Relaxed structures from a DFT study of H on Si's site in Si (Fd-3m)

They can include metastable forms and reference structures, such as a clean host or a free molecule. Learned potentials proposed many of the starting structures, and made any amorphous part.

A periodic cell (HSi127, charge -1), relaxed in r2SCAN:
128
Lattice="10.8887 -10.8887 0 10.8887 0 10.8887 0 -10.8887 10.8887" pbc="T T T"
Si 10.52 -9.124 2.048
Si 7.555 -6.201 2.006
Si 4.685 -3.329 2.006
Si 1.75 -0.363 2.045
Si 11.56 -12.867 3.406
Si 8.919 -10.226 3.399
Si 6.151 -7.495 3.387
Si 3.396 -4.738 3.387
Si 7.519 -8.859 4.743
Si 10.223 -6.16 4.729
Si 4.774 -6.116 4.731
Si 2.032 -3.377 4.748
Si 7.47 -3.418 4.718
Si 4.727 -0.665 4.726
Si 10.187 -11.595 4.827
Si 12.965 -8.816 4.828
Si 11.576 -15.641 6.118
Si 14.285 -12.918 6.114
Si 6.142 -10.205 6.115
Si 11.573 -10.204 6.141
Si 3.415 -7.476 6.101
Si 8.86 -7.493 6.114
Si 6.124 -4.764 6.108
Si 8.833 -12.947 6.184
Si 10.197 -3.436 7.424
Si 7.449 -0.692 7.422
Si 10.212 -14.317 7.517
Si 7.465 -11.568 7.518
Si 12.933 -11.568 7.499
Si 4.762 -8.847 7.468
Si 10.211 -8.845 7.501
Si 15.681 -8.841 7.511
Si 2.043 -6.132 7.47
Si 7.488 -6.13 7.469
Si 12.937 -6.096 7.513
Si 4.758 -3.402 7.47
Si 14.296 -15.66 8.831
Si 17.012 -12.931 8.827
Si 6.121 -7.482 8.831
Si 8.847 -4.765 8.826
Si 11.636 -18.421 8.864
Si 8.862 -15.687 8.885
Si 6.096 -12.918 8.886
Si 11.577 -12.939 8.859
Si 8.842 -10.202 8.86
Si 14.302 -10.206 8.854
Si 3.363 -10.145 8.864
Si 11.572 -7.475 8.854
Si 10.136 -0.747 10.067
Si 10.249 -17.076 10.214
Si 7.484 -14.298 10.214
Si 12.941 -14.307 10.212
Si 10.21 -11.57 10.212
Si 15.664 -11.572 10.209
Si 4.708 -11.531 10.214
Si 18.426 -8.871 10.218
Si 7.475 -8.836 10.212
Si 12.936 -8.842 10.212
Si 4.778 -6.113 10.203
Si 10.207 -6.111 10.209
Si 15.663 -6.114 10.214
Si 7.498 -3.391 10.193
Si 12.908 -3.347 10.218
Si 1.97 -8.922 10.325
H 0.173 -10.693 10.759
Si 14.29 -18.38 11.517
Si 9.025 -18.545 11.603
Si 11.584 -15.68 11.571
Si 6.127 -15.648 11.586
Si 17.029 -15.639 11.551
Si 8.847 -12.934 11.571
Si 14.304 -12.939 11.567
Si 19.743 -12.922 11.557
Si 3.232 -12.745 11.602
Si 6.103 -10.194 11.57
Si 11.573 -10.206 11.569
Si 17.035 -10.215 11.567
Si 8.842 -7.473 11.567
Si 14.298 -7.478 11.57
Si 11.563 -4.739 11.567
Si 12.962 -17.034 12.927
Si 10.218 -14.306 12.919
Si 15.672 -14.293 12.932
Si 7.476 -11.561 12.918
Si 12.939 -11.574 12.924
Si 18.402 -11.563 12.94
Si 15.665 -8.851 12.922
Si 4.747 -8.819 12.928
Si 10.207 -8.838 12.924
Si 7.488 -6.106 12.933
Si 12.928 -6.11 12.921
Si 10.217 -3.372 12.941
Si 14.24 -21.055 14.28
Si 11.615 -18.423 14.285
Si 17.014 -18.365 14.287
Si 8.855 -15.681 14.265
Si 14.304 -15.656 14.288
Si 19.743 -15.634 14.291
Si 6.097 -12.921 14.264
Si 11.575 -12.937 14.28
Si 17.031 -12.927 14.291
Si 8.844 -10.204 14.28
Si 14.3 -10.209 14.284
Si 11.571 -7.476 14.284
Si 12.945 -14.29 15.647
Si 10.21 -11.57 15.633
Si 15.665 -11.568 15.649
Si 7.49 -8.835 15.647
Si 12.936 -8.843 15.64
Si 10.212 -6.113 15.65
Si 15.666 -17.004 15.666
Si 18.381 -14.287 15.67
Si 16.985 -21.087 16.973
Si 19.752 -18.374 17.013
Si 11.58 -15.679 16.976
Si 17.022 -15.647 17.032
Si 8.832 -12.944 16.966
Si 14.295 -12.917 17.014
Si 11.571 -10.209 16.996
Si 14.32 -18.346 17.065
Si 18.391 -17.017 18.384
Si 15.653 -14.277 18.384
Si 12.938 -11.548 18.373
Si 10.23 -8.844 18.374
Si 19.695 -21.112 19.652
Si 11.555 -12.966 19.655
Si 17.049 -18.374 19.766
Si 14.293 -15.615 19.767

A periodic cell (HSi127, charge -2, net moment 1 μB), relaxed in r2SCAN:
128
Lattice="10.8887 -10.8887 0 10.8887 0 10.8887 0 -10.8887 10.8887" pbc="T T T"
Si 1.819 -0.599 1.81
Si 7.468 -6.085 2.04
Si 4.739 -3.37 2.023
Si 10.163 -8.738 2.097
Si 11.618 -12.909 3.346
Si 8.867 -10.205 3.391
Si 6.133 -7.476 3.399
Si 3.406 -4.751 3.397
Si 10.233 -11.586 4.733
Si 12.932 -8.859 4.726
Si 2.03 -3.39 4.748
Si 4.716 -0.645 4.72
Si 7.504 -8.846 4.751
Si 4.765 -6.118 4.761
Si 10.208 -6.082 4.791
Si 7.48 -3.373 4.772
Si 11.588 -15.652 6.117
Si 8.859 -12.927 6.108
Si 14.295 -12.925 6.106
Si 6.136 -10.193 6.114
Si 11.569 -10.206 6.104
Si 3.408 -7.477 6.13
Si 8.847 -7.472 6.125
Si 6.126 -4.754 6.125
Si 10.216 -14.294 7.472
Si 7.489 -11.571 7.472
Si 12.934 -11.564 7.472
Si 4.766 -8.854 7.484
Si 10.212 -8.846 7.476
Si 15.666 -8.844 7.477
Si 2.032 -6.127 7.495
Si 7.487 -6.113 7.494
Si 12.94 -6.13 7.472
Si 4.772 -3.384 7.487
Si 10.232 -3.366 7.515
Si 7.53 -0.642 7.528
Si 8.863 -15.655 8.844
Si 14.299 -15.65 8.839
Si 6.119 -12.921 8.844
Si 11.575 -12.928 8.837
Si 17.041 -12.92 8.848
Si 8.845 -10.204 8.837
Si 14.302 -10.208 8.838
Si 6.114 -7.476 8.844
Si 11.572 -7.483 8.839
Si 8.856 -4.745 8.847
Si 11.64 -18.417 8.885
Si 3.378 -10.157 8.864
Si 10.234 -17.027 10.191
Si 7.489 -14.288 10.197
Si 12.935 -14.289 10.204
Si 4.735 -11.565 10.194
Si 10.211 -11.566 10.199
Si 15.668 -11.563 10.207
Si 18.418 -8.855 10.21
Si 7.477 -8.847 10.202
Si 12.938 -8.846 10.199
Si 4.74 -6.138 10.223
Si 10.212 -6.121 10.205
Si 15.671 -6.131 10.203
Si 7.515 -3.38 10.228
Si 12.952 -3.407 10.197
Si 1.892 -9.031 10.305
Si 10.458 -0.581 10.398
Si 14.22 -18.444 11.499
Si 19.82 -12.892 11.54
Si 8.827 -18.323 11.576
Si 11.571 -15.652 11.565
Si 17.019 -15.653 11.555
Si 6.109 -15.623 11.569
Si 3.352 -12.891 11.585
Si 8.845 -12.923 11.565
Si 14.301 -12.927 11.565
Si 6.104 -10.208 11.557
Si 11.574 -10.206 11.563
Si 17.037 -10.204 11.568
Si 8.846 -7.488 11.56
Si 14.298 -7.484 11.565
Si 11.574 -4.755 11.563
H 11.115 -20.313 12.061
Si 12.941 -17.029 12.906
Si 10.212 -14.283 12.925
Si 15.666 -14.291 12.926
Si 7.476 -11.561 12.923
Si 12.938 -11.565 12.928
Si 18.412 -11.577 12.909
Si 4.712 -8.859 12.907
Si 10.21 -8.846 12.928
Si 15.664 -8.846 12.925
Si 7.477 -6.136 12.928
Si 12.934 -6.12 12.925
Si 10.212 -3.404 12.941
Si 14.176 -21.154 14.169
Si 16.992 -18.401 14.27
Si 11.564 -18.319 14.325
Si 14.294 -15.659 14.272
Si 19.742 -15.671 14.285
Si 8.841 -15.626 14.299
Si 6.106 -12.914 14.289
Si 11.573 -12.924 14.292
Si 17.035 -12.923 14.275
Si 8.848 -10.21 14.288
Si 14.3 -10.203 14.291
Si 11.578 -7.487 14.29
Si 15.659 -17.018 15.639
Si 12.944 -14.289 15.645
Si 18.385 -14.298 15.641
Si 15.671 -11.568 15.645
Si 10.215 -11.561 15.66
Si 7.482 -8.849 15.651
Si 12.937 -8.847 15.659
Si 10.215 -6.133 15.661
Si 17.016 -21.111 17.008
Si 14.294 -18.389 16.991
Si 19.752 -18.397 17.021
Si 17.024 -15.659 17.006
Si 11.576 -15.621 17.032
Si 8.852 -12.913 17.033
Si 14.299 -12.921 17.008
Si 11.579 -10.207 17.029
Si 18.39 -17.019 18.369
Si 15.661 -14.294 18.364
Si 12.953 -11.564 18.389
Si 10.232 -8.844 18.41
Si 17.039 -18.388 19.737
Si 14.305 -15.664 19.728
Si 19.857 -21.135 19.832
Si 11.58 -12.892 19.78

A periodic cell (HSi127, net moment 1 μB), relaxed in r2SCAN with forces of up to 0.11 eV/Å left:
128
Lattice="10.8887 -10.8887 0 10.8887 0 10.8887 0 -10.8887 10.8887" pbc="T T T"
Si 7.531 -6.17 2.026
Si 4.722 -3.358 2.025
Si 10.325 -9.036 2.067
Si 1.869 -0.553 2.081
Si 11.54 -12.917 3.418
Si 8.858 -10.247 3.418
Si 6.141 -7.492 3.391
Si 3.398 -4.746 3.391
Si 4.774 -6.114 4.74
Si 10.216 -6.149 4.748
Si 7.482 -3.408 4.748
Si 10.188 -11.593 4.813
Si 7.499 -8.852 4.755
Si 12.941 -8.84 4.801
Si 2.037 -3.392 4.758
Si 4.75 -0.675 4.756
Si 11.561 -15.64 6.11
Si 14.287 -12.926 6.121
Si 6.141 -10.219 6.107
Si 11.566 -10.213 6.138
Si 3.414 -7.476 6.099
Si 8.853 -7.492 6.121
Si 6.127 -4.762 6.117
Si 8.828 -12.95 6.161
Si 4.794 -8.834 7.445
Si 2.054 -6.1 7.448
Si 10.204 -14.309 7.505
Si 7.47 -11.575 7.506
Si 12.93 -11.573 7.494
Si 10.206 -8.849 7.494
Si 15.659 -8.85 7.503
Si 7.494 -6.119 7.479
Si 12.928 -6.116 7.503
Si 4.768 -3.397 7.48
Si 10.209 -3.396 7.48
Si 7.487 -0.682 7.476
Si 11.579 -18.34 8.792
Si 14.295 -15.648 8.838
Si 17.019 -12.926 8.844
Si 3.444 -10.199 8.789
Si 6.133 -7.482 8.837
Si 8.853 -4.757 8.845
Si 8.846 -15.675 8.868
Si 6.103 -12.932 8.869
Si 11.567 -12.936 8.852
Si 8.843 -10.211 8.852
Si 14.29 -10.212 8.855
Si 11.566 -7.486 8.855
Si 2.121 -8.772 10.09
Si 10.222 -17.045 10.216
Si 7.481 -14.298 10.213
Si 12.931 -14.297 10.208
Si 4.734 -11.556 10.218
Si 10.206 -11.573 10.212
Si 15.655 -11.572 10.211
Si 18.391 -8.857 10.218
Si 7.483 -8.847 10.209
Si 12.929 -8.848 10.213
Si 4.772 -6.119 10.199
Si 10.207 -6.121 10.212
Si 15.653 -6.122 10.215
Si 7.482 -3.406 10.207
Si 12.919 -3.379 10.221
Si 10.161 -0.704 10.214
H 1.241 -9.665 10.871
Si 8.953 -18.491 11.587
Si 14.304 -18.365 11.562
Si 6.124 -15.655 11.578
Si 11.57 -15.663 11.568
Si 17.013 -15.654 11.57
Si 8.843 -12.935 11.571
Si 14.291 -12.935 11.568
Si 19.725 -12.939 11.584
Si 3.288 -12.821 11.592
Si 6.117 -10.207 11.568
Si 11.567 -10.211 11.571
Si 17.018 -10.213 11.573
Si 8.843 -7.485 11.569
Si 14.291 -7.485 11.573
Si 11.564 -4.756 11.573
Si 12.924 -17.03 12.928
Si 10.209 -14.299 12.927
Si 15.645 -14.301 12.933
Si 7.481 -11.57 12.927
Si 12.93 -11.574 12.929
Si 18.363 -11.582 12.943
Si 4.751 -8.854 12.931
Si 10.205 -8.847 12.929
Si 15.655 -8.85 12.928
Si 7.478 -6.132 12.934
Si 12.928 -6.12 12.929
Si 10.2 -3.408 12.944
Si 14.253 -21.086 14.289
Si 11.584 -18.431 14.275
Si 17.001 -18.381 14.293
Si 8.854 -15.67 14.284
Si 14.285 -15.666 14.292
Si 19.724 -15.658 14.297
Si 6.11 -12.925 14.284
Si 11.568 -12.935 14.288
Si 17.004 -12.944 14.299
Si 8.844 -10.21 14.288
Si 14.292 -10.21 14.287
Si 11.568 -7.484 14.287
Si 12.928 -14.297 15.649
Si 10.208 -11.57 15.646
Si 7.481 -8.85 15.649
Si 12.932 -8.845 15.644
Si 15.648 -17.019 15.661
Si 18.368 -14.299 15.664
Si 15.647 -11.575 15.652
Si 10.203 -6.129 15.651
Si 17.005 -21.094 17.01
Si 14.298 -18.367 17.043
Si 19.73 -18.378 17.012
Si 11.571 -15.662 17.008
Si 17.007 -15.658 17.023
Si 8.845 -12.933 17.002
Si 14.286 -12.936 17.014
Si 11.57 -10.207 17.004
Si 18.374 -17.02 18.381
Si 15.646 -14.292 18.382
Si 12.928 -11.565 18.369
Si 10.211 -8.848 18.365
Si 19.743 -21.097 19.734
Si 11.564 -12.908 19.748
Si 17.023 -18.377 19.753
Si 14.286 -15.639 19.755

A periodic cell (HSi127, charge -1), relaxed in r2SCAN:
128
Lattice="10.8887 -10.8887 0 10.8887 0 10.8887 0 -10.8887 10.8887" pbc="T T T"
Si 7.558 -6.208 2.016
Si 4.682 -3.327 2.013
Si 1.747 -0.343 2.041
Si 10.506 -9.148 2.076
Si 11.566 -12.855 3.408
Si 8.896 -10.216 3.431
Si 6.145 -7.495 3.398
Si 3.391 -4.737 3.395
Si 10.22 -6.164 4.729
Si 4.772 -6.11 4.737
Si 7.471 -3.417 4.717
Si 4.722 -0.665 4.725
Si 10.187 -11.591 4.832
Si 7.503 -8.853 4.764
Si 12.963 -8.814 4.832
Si 2.031 -3.372 4.753
Si 11.577 -15.644 6.125
Si 14.287 -12.917 6.123
Si 6.133 -10.205 6.128
Si 3.413 -7.476 6.101
Si 8.858 -7.489 6.127
Si 6.128 -4.76 6.114
Si 8.834 -12.947 6.186
Si 11.574 -10.203 6.151
Si 10.201 -3.432 7.419
Si 7.45 -0.688 7.416
Si 10.212 -14.315 7.517
Si 7.467 -11.568 7.517
Si 12.935 -11.566 7.505
Si 4.754 -8.847 7.472
Si 10.212 -8.842 7.506
Si 15.679 -8.841 7.511
Si 2.04 -6.143 7.479
Si 7.488 -6.124 7.478
Si 12.937 -6.097 7.512
Si 4.761 -3.401 7.475
Si 14.296 -15.662 8.834
Si 17.018 -12.926 8.829
Si 6.118 -7.481 8.834
Si 8.851 -4.754 8.831
Si 11.645 -18.438 8.878
Si 8.862 -15.69 8.885
Si 6.098 -12.923 8.883
Si 11.576 -12.939 8.865
Si 8.841 -10.202 8.865
Si 14.304 -10.204 8.862
Si 3.362 -10.14 8.862
Si 11.572 -7.471 8.862
Si 10.159 -0.722 10.088
Si 10.254 -17.077 10.21
Si 7.486 -14.299 10.214
Si 12.941 -14.308 10.212
Si 10.21 -11.57 10.213
Si 15.669 -11.572 10.21
Si 4.713 -11.529 10.204
Si 18.43 -8.878 10.206
Si 7.474 -8.835 10.211
Si 12.934 -8.841 10.213
Si 4.766 -6.124 10.206
Si 10.207 -6.103 10.21
Si 15.66 -6.119 10.206
Si 7.5 -3.386 10.197
Si 12.902 -3.344 10.204
Si 1.946 -8.98 10.355
H 0.262 -10.611 10.651
Si 14.274 -18.399 11.506
Si 17.023 -15.643 11.545
Si 19.754 -12.907 11.549
Si 9.035 -18.561 11.588
Si 6.124 -15.654 11.579
Si 11.582 -15.681 11.575
Si 8.847 -12.934 11.574
Si 14.306 -12.939 11.569
Si 3.221 -12.737 11.582
Si 6.103 -10.196 11.573
Si 11.572 -10.206 11.574
Si 17.038 -10.211 11.57
Si 8.841 -7.469 11.568
Si 14.298 -7.478 11.572
Si 11.567 -4.733 11.569
Si 12.961 -17.041 12.921
Si 10.218 -14.304 12.918
Si 15.676 -14.292 12.928
Si 7.477 -11.561 12.918
Si 12.94 -11.574 12.922
Si 18.412 -11.555 12.936
Si 4.749 -8.813 12.921
Si 10.205 -8.836 12.922
Si 15.666 -8.847 12.92
Si 7.489 -6.098 12.927
Si 12.929 -6.107 12.919
Si 10.223 -3.357 12.934
Si 14.243 -21.044 14.282
Si 11.613 -18.427 14.288
Si 17.015 -18.358 14.285
Si 8.857 -15.68 14.268
Si 14.305 -15.659 14.284
Si 19.747 -15.622 14.283
Si 6.098 -12.918 14.268
Si 11.576 -12.938 14.281
Si 17.039 -12.923 14.285
Si 8.842 -10.202 14.281
Si 14.302 -10.208 14.283
Si 11.57 -7.473 14.282
Si 12.946 -14.293 15.641
Si 10.207 -11.571 15.628
Si 15.671 -11.567 15.641
Si 7.489 -8.831 15.642
Si 12.935 -8.842 15.633
Si 10.211 -6.105 15.641
Si 15.664 -17.004 15.665
Si 18.384 -14.283 15.666
Si 16.982 -21.085 16.971
Si 19.756 -18.369 17.01
Si 11.579 -15.683 16.975
Si 17.023 -15.645 17.03
Si 8.832 -12.945 16.967
Si 14.297 -12.915 17.008
Si 11.569 -10.21 16.991
Si 14.319 -18.345 17.069
Si 18.391 -17.017 18.379
Si 15.651 -14.277 18.379
Si 12.939 -11.548 18.366
Si 10.232 -8.842 18.37
Si 19.704 -21.122 19.65
Si 11.546 -12.954 19.655
Si 17.051 -18.377 19.766
Si 14.291 -15.614 19.767

A periodic cell (HSi53, charge -1), relaxed in r2SCAN with forces of up to 0.14 eV/Å left:
54
Lattice="8.1665 -8.1665 0 8.1665 0 8.1665 0 -8.1665 8.1665" pbc="T T T"
Si 7.366 -6.292 1.843
Si 4.789 -3.404 2.043
Si 2.185 -0.654 2.093
Si 8.831 -10.126 3.341
Si 6.03 -7.468 3.361
Si 3.368 -4.727 3.385
Si 7.439 -8.797 4.703
Si 10.171 -6.103 4.694
Si 2.003 -3.341 4.718
Si 4.712 -6.083 4.762
Si 7.492 -3.364 4.776
Si 4.82 -0.65 4.818
Si 8.857 -12.901 6.092
Si 6.077 -10.16 6.072
Si 11.553 -10.184 6.106
Si 3.319 -7.405 6.132
Si 8.806 -7.447 6.081
Si 6.089 -4.715 6.106
Si 7.449 -11.54 7.407
Si 4.727 -8.787 7.436
Si 10.163 -8.818 7.44
Si 12.829 -6.056 7.406
Si 1.796 -6.258 7.536
Si 7.458 -6.08 7.454
Si 4.731 -3.368 7.491
Si 10.164 -3.31 7.472
Si 7.574 -0.273 7.718
Si 11.463 -12.984 8.728
Si 6.089 -12.932 8.759
Si 3.451 -10.203 8.833
Si 8.798 -10.19 8.804
Si 14.285 -10.075 8.755
Si 6.096 -7.447 8.823
Si 11.512 -7.441 8.808
Si 8.806 -4.697 8.823
H 1.645 -7.775 9.32
Si 10.158 -11.593 10.127
Si 7.441 -3.297 10.141
Si 7.465 -8.811 10.177
Si 12.847 -8.839 10.165
Si 4.72 -6.07 10.151
Si 10.162 -6.077 10.176
Si 8.782 -13.011 11.42
Si 14.256 -12.856 11.498
Si 11.469 -10.194 11.516
Si 11.66 -15.621 11.624
Si 6.138 -10.184 11.573
Si 8.801 -7.433 11.557
Si 12.873 -11.516 12.864
Si 10.173 -8.794 12.913
Si 7.441 -6.035 12.888
Si 11.473 -12.849 14.226
Si 14.31 -15.566 14.325
Si 8.803 -10.022 14.385

A periodic cell (HSi53, charge -1), relaxed in r2SCAN with forces of up to 0.18 eV/Å left:
54
Lattice="8.1665 -8.1665 0 8.1665 0 8.1665 0 -8.1665 8.1665" pbc="T T T"
H 8.021 -7.087 1.18
Si 2.137 -0.637 1.913
Si 4.738 -3.4 2.024
Si 7.362 -6.111 2.091
Si 8.893 -10.18 3.285
Si 6.056 -7.516 3.418
Si 3.391 -4.789 3.385
Si 7.516 -8.868 4.686
Si 10.241 -6.167 4.688
Si 7.515 -3.446 4.708
Si 4.72 -6.162 4.778
Si 2.036 -3.451 4.766
Si 4.811 -0.709 4.752
Si 6.196 -10.275 6.05
Si 11.596 -10.247 6.088
Si 3.372 -7.535 6.125
Si 8.877 -7.518 6.065
Si 6.128 -4.783 6.08
Si 8.894 -13.085 6.181
Si 7.526 -11.642 7.448
Si 4.831 -8.895 7.387
Si 10.231 -8.88 7.436
Si 12.971 -6.174 7.426
Si 7.514 -6.147 7.42
Si 10.239 -3.444 7.386
Si 4.79 -3.431 7.469
Si 7.738 -0.567 7.525
Si 1.919 -6.466 7.644
Si 11.549 -13.047 8.713
Si 3.426 -10.219 8.738
Si 14.393 -10.158 8.704
Si 6.084 -12.922 8.816
Si 8.874 -10.255 8.803
Si 6.162 -7.525 8.785
Si 11.596 -7.516 8.803
Si 8.883 -4.784 8.785
Si 10.249 -11.65 10.114
Si 12.979 -8.892 10.124
Si 4.813 -6.129 10.129
Si 7.519 -3.39 10.112
Si 7.518 -8.88 10.157
Si 10.225 -6.156 10.157
Si 11.631 -15.664 11.496
Si 8.867 -12.973 11.505
Si 14.363 -12.952 11.491
Si 11.604 -10.267 11.474
Si 6.148 -10.231 11.533
Si 8.884 -7.531 11.537
Si 12.978 -11.613 12.844
Si 10.255 -8.92 12.865
Si 7.517 -6.16 12.89
Si 11.618 -12.98 14.216
Si 8.845 -10.231 14.238
Si 14.387 -15.713 14.291

A periodic cell (HSi127, charge -2, net moment 1 μB), relaxed in r2SCAN:
128
Lattice="10.8887 -10.8887 0 10.8887 0 10.8887 0 -10.8887 10.8887" pbc="T T T"
Si 10.256 -8.994 1.85
Si 7.512 -6.146 2.027
Si 4.807 -3.428 2.049
Si 2.162 -0.736 2.11
Si 8.865 -10.178 3.346
Si 11.577 -12.926 3.395
Si 6.134 -7.486 3.402
Si 3.412 -4.764 3.408
Si 10.204 -11.548 4.73
Si 12.924 -8.852 4.727
Si 10.234 -6.16 4.733
Si 7.496 -8.857 4.751
Si 4.77 -6.13 4.769
Si 2.041 -3.399 4.76
Si 7.515 -3.411 4.778
Si 4.81 -0.685 4.798
Si 11.58 -15.652 6.124
Si 8.851 -12.916 6.104
Si 14.302 -12.935 6.13
Si 6.119 -10.194 6.125
Si 11.573 -10.209 6.11
Si 3.407 -7.487 6.139
Si 8.851 -7.485 6.114
Si 6.133 -4.766 6.131
Si 10.208 -14.283 7.467
Si 7.486 -11.563 7.471
Si 12.932 -11.568 7.478
Si 4.746 -8.864 7.51
Si 10.213 -8.845 7.475
Si 15.644 -8.839 7.468
Si 2.028 -6.135 7.494
Si 7.497 -6.124 7.491
Si 12.93 -6.115 7.475
Si 4.771 -3.407 7.497
Si 10.242 -3.357 7.535
Si 7.521 -0.66 7.518
Si 8.849 -15.646 8.835
Si 6.118 -12.914 8.841
Si 11.572 -12.932 8.842
Si 8.849 -10.205 8.841
Si 14.294 -10.205 8.842
Si 6.118 -7.483 8.847
Si 11.569 -7.478 8.841
Si 8.852 -4.743 8.85
Si 11.611 -18.409 8.877
Si 14.296 -15.668 8.851
Si 17.029 -12.927 8.851
Si 3.334 -10.143 8.909
Si 10.21 -17.025 10.179
Si 7.486 -14.283 10.194
Si 12.928 -14.301 10.202
Si 10.211 -11.568 10.201
Si 15.656 -11.566 10.204
Si 4.747 -11.545 10.192
Si 7.486 -8.844 10.202
Si 12.931 -8.841 10.199
Si 18.363 -8.831 10.179
Si 4.748 -6.149 10.228
Si 10.213 -6.111 10.205
Si 15.642 -6.107 10.198
Si 7.504 -3.382 10.227
Si 12.919 -3.36 10.207
Si 1.82 -9.006 10.353
Si 10.335 -0.404 10.422
Si 14.22 -18.447 11.488
Si 17.011 -15.65 11.548
Si 19.78 -12.85 11.502
Si 8.867 -18.405 11.553
Si 6.151 -15.669 11.564
Si 11.564 -15.67 11.562
Si 3.459 -12.961 11.578
Si 8.851 -12.932 11.567
Si 14.289 -12.932 11.563
Si 6.124 -10.21 11.568
Si 11.571 -10.205 11.567
Si 17.019 -10.198 11.563
Si 8.85 -7.479 11.564
Si 14.292 -7.479 11.566
Si 11.575 -4.745 11.569
H 1.488 -10.673 12.074
Si 12.93 -17.056 12.899
Si 10.213 -14.298 12.924
Si 15.648 -14.3 12.921
Si 7.493 -11.568 12.928
Si 12.931 -11.569 12.927
Si 18.38 -11.575 12.915
Si 4.745 -8.837 12.899
Si 10.21 -8.84 12.926
Si 15.654 -8.842 12.925
Si 7.485 -6.112 12.919
Si 12.932 -6.116 12.926
Si 10.198 -3.362 12.894
Si 11.533 -18.462 14.191
Si 14.357 -21.105 14.333
Si 17.005 -18.373 14.269
Si 8.861 -15.669 14.292
Si 14.271 -15.668 14.269
Si 19.743 -15.629 14.268
Si 6.154 -12.94 14.307
Si 11.567 -12.93 14.293
Si 17.005 -12.923 14.277
Si 8.853 -10.206 14.294
Si 14.288 -10.201 14.293
Si 11.572 -7.479 14.292
Si 15.647 -17.01 15.634
Si 12.931 -14.296 15.648
Si 18.371 -14.281 15.636
Si 7.484 -8.837 15.641
Si 10.207 -6.107 15.639
Si 10.214 -11.564 15.661
Si 15.65 -11.566 15.653
Si 12.928 -8.842 15.659
Si 17.045 -21.093 17.038
Si 14.276 -18.372 16.992
Si 19.74 -18.367 17.004
Si 11.558 -15.644 17.016
Si 17.007 -15.644 17
Si 8.863 -12.926 17.038
Si 14.273 -12.916 17.02
Si 11.568 -10.2 17.034
Si 18.371 -17.004 18.358
Si 15.648 -14.281 18.364
Si 12.931 -11.554 18.409
Si 10.204 -8.827 18.387
Si 16.995 -18.358 19.72
Si 14.274 -15.627 19.734
Si 19.778 -21.101 19.786
Si 11.525 -12.805 19.843

A periodic cell (HSi53, charge -2, net moment 1 μB), relaxed in r2SCAN with forces of up to 0.17 eV/Å left:
54
Lattice="8.1665 -8.1665 0 8.1665 0 8.1665 0 -8.1665 8.1665" pbc="T T T"
Si 7.626 -6.252 1.961
Si 1.917 -0.542 1.962
Si 4.749 -3.417 2.052
Si 8.895 -10.172 3.414
Si 6.16 -7.435 3.414
Si 3.398 -4.767 3.451
Si 7.489 -8.843 4.771
Si 4.742 -6.148 4.815
Si 10.209 -6.122 4.773
Si 2.018 -3.424 4.817
Si 7.477 -3.427 4.778
Si 4.739 -0.688 4.777
Si 6.13 -10.202 6.15
Si 8.88 -12.988 6.221
Si 11.57 -10.226 6.163
Si 3.345 -7.45 6.22
Si 8.848 -7.484 6.151
Si 6.105 -4.763 6.163
Si 7.483 -11.584 7.504
Si 10.205 -8.852 7.514
Si 4.747 -8.849 7.503
Si 7.48 -6.126 7.514
Si 12.941 -6.126 7.5
Si 4.758 -3.407 7.548
Si 10.207 -3.394 7.5
Si 7.541 -0.625 7.519
Si 1.849 -6.318 7.726
H 0.5 -7.667 7.814
Si 11.512 -12.986 8.834
Si 6.168 -12.981 8.891
Si 3.352 -10.165 8.889
Si 8.844 -10.222 8.882
Si 14.331 -10.167 8.855
Si 6.109 -7.487 8.882
Si 11.576 -7.487 8.876
Si 8.845 -4.757 8.876
Si 10.217 -11.586 10.235
Si 7.48 -8.852 10.234
Si 12.959 -8.831 10.238
Si 4.746 -6.115 10.235
Si 10.206 -6.126 10.235
Si 7.5 -3.374 10.237
Si 11.535 -15.681 11.566
Si 8.817 -12.965 11.565
Si 14.303 -12.926 11.589
Si 6.109 -10.224 11.593
Si 11.573 -10.196 11.588
Si 8.842 -7.49 11.608
Si 12.935 -11.564 12.946
Si 10.215 -8.845 12.971
Si 7.487 -6.118 12.971
Si 14.279 -15.679 14.307
Si 11.57 -12.93 14.315
Si 8.821 -10.22 14.307
